Relaxed structures: Ir2Co5Ni3

One point defect at a time was put into Ir2Co5Ni3: Ni vacancy (site 2 of 3); Ir vacancy (next to 4 Co, 3 Ir and 5 Ni). The perfect cell has 30 atoms. Its lattice was held, and the atoms relaxed.

Ir2Co5Ni3 (Cm), spin-polarized, relaxed in r2SCAN:
{"group": "Cm", "cell": {"a": 15.433, "b": 2.584, "c": 5.985, "beta": 104.74}, "sites": [["Co", "2a", 0.0829, 0, 0.5954], ["Co", "2a", 0.1172, 0, 0.0037], ["Co", "2a", 0.3815, 0.5, 0.9765], ["Co", "2a", 0.4144, 0.5, 0.4278], ["Co", "2a", 0.4828, 0, 0.7756], ["Ir", "2a", 0.0122, 0.5, 0.2161], ["Ir", "2a", 0.1861, 0.5, 0.3819], ["Ni", "2a", 0.217, 0.5, 0.8212], ["Ni", "2a", 0.2872, 0, 0.1792], ["Ni", "2a", 0.3187, 0, 0.6226]]}

Ir2Co5Ni3 (Cm), spin-polarized, relaxed in PBEsol:
{"group": "Cm", "cell": {"a": 15.3, "b": 2.558, "c": 5.962, "beta": 104.9}, "sites": [["Co", "2a", 0.017, 0.5, 0.2212], ["Co", "2a", 0.085, 0, 0.5733], ["Co", "2a", 0.1187, 0, 0.0221], ["Co", "2a", 0.3826, 0.5, 0.9954], ["Co", "2a", 0.4173, 0.5, 0.4073], ["Ir", "2a", 0.3143, 0, 0.619], ["Ir", "2a", 0.4879, 0, 0.7849], ["Ni", "2a", 0.1807, 0.5, 0.3766], ["Ni", "2a", 0.213, 0.5, 0.8205], ["Ni", "2a", 0.2836, 0, 0.1798]]}

A neutral Ni vacancy (site 2 of 3) in Ir2Co5Ni3 (Cm), 30-atom cell, spin-polarized, relaxed in r2SCAN:
29
Lattice="1.5225 0 -5.7877 0 7.7509 0 7.7165 3.8755 0" pbc="T T T"
Co 3.336 2.587 -5.76
Co 3.336 5.164 -5.76
Co 3.309 7.751 -5.773
Ni 5.681 2.604 -4.76
Ni 5.681 5.147 -4.76
Ir 1.384 1.296 -4.538
Ir 1.376 3.875 -4.524
Ir 1.384 6.455 -4.538
Ir 3.813 3.875 -3.57
Ir 3.853 6.479 -3.596
Ir 3.853 9.023 -3.596
Co 7.269 3.875 -3.321
Co 7.217 6.479 -3.338
Co 7.217 9.023 -3.338
Co 1.916 2.559 -2.347
Co 1.916 5.192 -2.347
Co 1.903 7.751 -2.341
Ni 5.488 2.574 -2.189
Ni 5.488 5.177 -2.189
Ni 5.484 7.751 -2.153
Co 7.791 5.171 -1.311
Co 7.804 7.751 -1.301
Co 7.791 10.331 -1.311
Ni 3.63 3.875 -1.034
Ni 3.619 6.466 -1.007
Ni 3.619 9.036 -1.007
Co 5.933 3.875 -0.143
Co 5.907 6.469 -0.108
Co 5.907 9.033 -0.108

A neutral Ni vacancy (site 2 of 3) in Ir2Co5Ni3 (Cm), 30-atom cell, spin-polarized, relaxed in PBEsol:
29
Lattice="1.5214 0 -5.7644 0 7.6731 0 7.6499 3.8366 -0.016" pbc="T T T"
Co 3.321 2.549 -5.735
Co 3.321 5.124 -5.735
Co 3.3 7.673 -5.746
Ni 5.642 2.561 -4.745
Ni 5.642 5.113 -4.745
Ir 1.379 1.281 -4.523
Ir 1.368 3.837 -4.527
Ir 1.379 6.392 -4.523
Ir 3.785 3.837 -3.578
Ir 3.815 6.414 -3.592
Ir 3.815 8.932 -3.592
Co 7.216 3.837 -3.326
Co 7.199 6.411 -3.323
Co 7.199 8.936 -3.323
Co 1.899 2.542 -2.358
Co 1.899 5.132 -2.358
Co 1.891 7.673 -2.347
Ni 5.452 2.546 -2.186
Ni 5.452 5.127 -2.186
Ni 5.452 7.673 -2.166
Co 7.718 5.123 -1.294
Co 7.731 7.673 -1.295
Co 7.718 10.223 -1.294
Ni 3.585 3.837 -1.045
Ni 3.587 6.409 -1.015
Ni 3.587 8.937 -1.015
Co 5.874 3.837 -0.142
Co 5.851 6.404 -0.127
Co 5.851 8.942 -0.127

A neutral Ir vacancy (next to 4 Co, 3 Ir and 5 Ni) in Ir2Co5Ni3 (Cm), 30-atom cell, spin-polarized, relaxed in r2SCAN:
29
Lattice="1.5225 0 -5.7877 0 7.7509 0 7.7165 3.8755 0" pbc="T T T"
Co 3.329 5.167 -5.758
Co 3.313 2.543 -5.74
Co 3.313 7.791 -5.74
Ni 5.672 5.167 -4.768
Ni 5.642 2.549 -4.74
Ni 5.642 7.786 -4.74
Ir 1.457 1.292 -4.51
Ir 1.383 3.876 -4.533
Ir 1.383 6.459 -4.533
Ir 3.826 3.835 -3.574
Ir 3.826 6.5 -3.574
Co 7.237 3.877 -3.336
Co 7.237 6.457 -3.336
Co 7.25 9.043 -3.312
Co 1.937 2.566 -2.352
Co 1.937 7.769 -2.352
Co 1.899 5.167 -2.343
Ni 5.467 2.557 -2.196
Ni 5.493 5.167 -2.177
Ni 5.467 7.778 -2.196
Co 7.81 5.167 -1.316
Co 7.813 7.746 -1.304
Co 7.813 10.339 -1.304
Ni 3.628 3.86 -1.037
Ni 3.628 6.475 -1.037
Ni 3.612 9.043 -1.048
Co 5.911 9.043 -0.153
Co 5.925 3.884 -0.113
Co 5.925 6.451 -0.113

A neutral Ir vacancy (next to 4 Co, 3 Ir and 5 Ni) in Ir2Co5Ni3 (Cm), 30-atom cell, spin-polarized, relaxed in PBEsol:
29
Lattice="1.5214 0 -5.7644 0 7.6731 0 7.6499 3.8366 -0.016" pbc="T T T"
Co 3.304 2.521 -5.723
Co 3.32 5.115 -5.744
Co 3.304 7.71 -5.723
Ni 5.599 2.527 -4.721
Ni 5.642 5.115 -4.746
Ni 5.599 7.704 -4.721
Ir 1.463 1.279 -4.5
Ir 1.396 3.833 -4.518
Ir 1.396 6.398 -4.518
Ir 3.791 3.807 -3.567
Ir 3.791 6.424 -3.567
Co 7.211 3.834 -3.331
Co 7.211 6.396 -3.331
Co 7.206 8.952 -3.336
Co 1.905 2.553 -2.361
Co 1.905 7.678 -2.361
Co 1.878 5.115 -2.345
Ni 5.429 2.523 -2.198
Ni 5.463 5.115 -2.176
Ni 5.429 7.708 -2.198
Co 7.735 5.115 -1.287
Co 7.735 7.664 -1.299
Co 7.735 10.24 -1.299
Ni 3.574 8.952 -1.06
Ni 3.588 3.815 -1.049
Ni 3.588 6.416 -1.049
Co 5.869 3.837 -0.129
Co 5.869 6.393 -0.129
Co 5.853 8.952 -0.145
